Relaxed structures: InGa2Sb3

In InGa2Sb3, every Ga atom was replaced by B, Al or Au. Each began in the structure of InGa2Sb3, and the atoms and the lattice relaxed within its symmetry.

InGa2Sb3 (P3m1), relaxed in r2SCAN (VASP):
{"group": "P3m1", "cell": {"a": 4.422, "c": 21.954}, "sites": [["Ga", "1a", 0, 0, 0.8335], ["Ga", "1c", "2/3", "1/3", 0.3334], ["Ga", "1c", "2/3", "1/3", 0.6722], ["Ga", "1c", "2/3", "1/3", 0.9944], ["In", "1a", 0, 0, 0.1651], ["In", "1a", 0, 0, 0.504], ["Sb", "1a", 0, 0, 0.2943], ["Sb", "1a", 0, 0, 0.6331], ["Sb", "1a", 0, 0, 0.9553], ["Sb", "1c", "2/3", "1/3", 0.1158], ["Sb", "1c", "2/3", "1/3", 0.4547], ["Sb", "1c", "2/3", "1/3", 0.7941]]}

InB2Sb3 (P3m1), unstable to distortion according to a learned potential, relaxed in r2SCAN (VASP):
{"group": "P3m1", "cell": {"a": 3.586, "c": 25.496}, "sites": [["B", "1a", 0, 0, 0.8343], ["B", "1c", "2/3", "1/3", 0.335], ["B", "1c", "2/3", "1/3", 0.7129], ["B", "1c", "2/3", "1/3", 0.9562], ["In", "1a", 0, 0, 0.1823], ["In", "1a", 0, 0, 0.5582], ["Sb", "1a", 0, 0, 0.3011], ["Sb", "1a", 0, 0, 0.6783], ["Sb", "1a", 0, 0, 0.9233], ["Sb", "1c", "2/3", "1/3", 0.0443], ["Sb", "1c", "2/3", "1/3", 0.4225], ["Sb", "1c", "2/3", "1/3", 0.8015]]}

InB2Sb3 (P3m1), unstable to distortion according to a learned potential, relaxed in PBEsol (GPAW):
{"group": "P3m1", "cell": {"a": 3.567, "c": 24.168}, "sites": [["B", "1a", 0, 0, 0.8351], ["B", "1c", "2/3", "1/3", 0.3355], ["B", "1c", "2/3", "1/3", 0.7082], ["B", "1c", "2/3", "1/3", 0.9622], ["In", "1a", 0, 0, 0.1757], ["In", "1a", 0, 0, 0.5455], ["Sb", "1a", 0, 0, 0.3021], ["Sb", "1a", 0, 0, 0.6726], ["Sb", "1a", 0, 0, 0.9286], ["Sb", "1c", "2/3", "1/3", 0.0551], ["Sb", "1c", "2/3", "1/3", 0.4279], ["Sb", "1c", "2/3", "1/3", 0.8011]]}

InAl2Sb3 (P3m1), relaxed in r2SCAN (VASP):
{"group": "P3m1", "cell": {"a": 4.443, "c": 21.997}, "sites": [["Al", "1a", 0, 0, 0.8335], ["Al", "1c", "2/3", "1/3", 0.333], ["Al", "1c", "2/3", "1/3", 0.6714], ["Al", "1c", "2/3", "1/3", 0.9952], ["In", "1a", 0, 0, 0.1655], ["In", "1a", 0, 0, 0.5035], ["Sb", "1a", 0, 0, 0.2943], ["Sb", "1a", 0, 0, 0.6323], ["Sb", "1a", 0, 0, 0.9558], ["Sb", "1c", "2/3", "1/3", 0.1168], ["Sb", "1c", "2/3", "1/3", 0.4548], ["Sb", "1c", "2/3", "1/3", 0.7937]]}

InAu2Sb3 (P3m1), unstable to distortion according to a learned potential, relaxed in r2SCAN (VASP):
{"group": "P3m1", "cell": {"a": 4.538, "c": 20.105}, "sites": [["Au", "1a", 0, 0, 0.8075], ["Au", "1c", "2/3", "1/3", 0.3339], ["Au", "1c", "2/3", "1/3", 0.6288], ["Au", "1c", "2/3", "1/3", 0.9699], ["In", "1a", 0, 0, 0.1585], ["In", "1a", 0, 0, 0.5258], ["Sb", "1a", 0, 0, 0.2995], ["Sb", "1a", 0, 0, 0.6733], ["Sb", "1a", 0, 0, 0.9469], ["Sb", "1c", "2/3", "1/3", 0.104], ["Sb", "1c", "2/3", "1/3", 0.4712], ["Sb", "1c", "2/3", "1/3", 0.8307]]}

InAu2Sb3 (P3m1), unstable to distortion according to a learned potential, relaxed in PBEsol (GPAW):
{"group": "P3m1", "cell": {"a": 4.504, "c": 19.942}, "sites": [["Au", "1a", 0, 0, 0.8073], ["Au", "1c", "2/3", "1/3", 0.3335], ["Au", "1c", "2/3", "1/3", 0.6228], ["Au", "1c", "2/3", "1/3", 0.9712], ["In", "1a", 0, 0, 0.1597], ["In", "1a", 0, 0, 0.5273], ["Sb", "1a", 0, 0, 0.3006], ["Sb", "1a", 0, 0, 0.6735], ["Sb", "1a", 0, 0, 0.9476], ["Sb", "1c", "2/3", "1/3", 0.1051], ["Sb", "1c", "2/3", "1/3", 0.4702], ["Sb", "1c", "2/3", "1/3", 0.831]]}

InAl2Sb3 (P3m1), held on the lattice of InGa2Sb3, relaxed in r2SCAN (VASP):
{"group": "P3m1", "cell": {"a": 4.424, "c": 21.96}, "sites": [["Al", "1a", 0, 0, 0.8335], ["Al", "1c", "2/3", "1/3", 0.3331], ["Al", "1c", "2/3", "1/3", 0.6714], ["Al", "1c", "2/3", "1/3", 0.9952], ["In", "1a", 0, 0, 0.1656], ["In", "1a", 0, 0, 0.5036], ["Sb", "1a", 0, 0, 0.2943], ["Sb", "1a", 0, 0, 0.6323], ["Sb", "1a", 0, 0, 0.9557], ["Sb", "1c", "2/3", "1/3", 0.1167], ["Sb", "1c", "2/3", "1/3", 0.4547], ["Sb", "1c", "2/3", "1/3", 0.7937]]}

InAl2Sb3 (P3m1), held on the lattice of InGa2Sb3, relaxed in PBEsol (GPAW):
{"group": "P3m1", "cell": {"a": 4.402, "c": 21.777}, "sites": [["Al", "1a", 0, 0, 0.8333], ["Al", "1c", "2/3", "1/3", 0.3329], ["Al", "1c", "2/3", "1/3", 0.6711], ["Al", "1c", "2/3", "1/3", 0.9951], ["In", "1a", 0, 0, 0.1657], ["In", "1a", 0, 0, 0.5036], ["Sb", "1a", 0, 0, 0.2943], ["Sb", "1a", 0, 0, 0.6322], ["Sb", "1a", 0, 0, 0.9559], ["Sb", "1c", "2/3", "1/3", 0.1171], ["Sb", "1c", "2/3", "1/3", 0.4549], ["Sb", "1c", "2/3", "1/3", 0.7937]]}
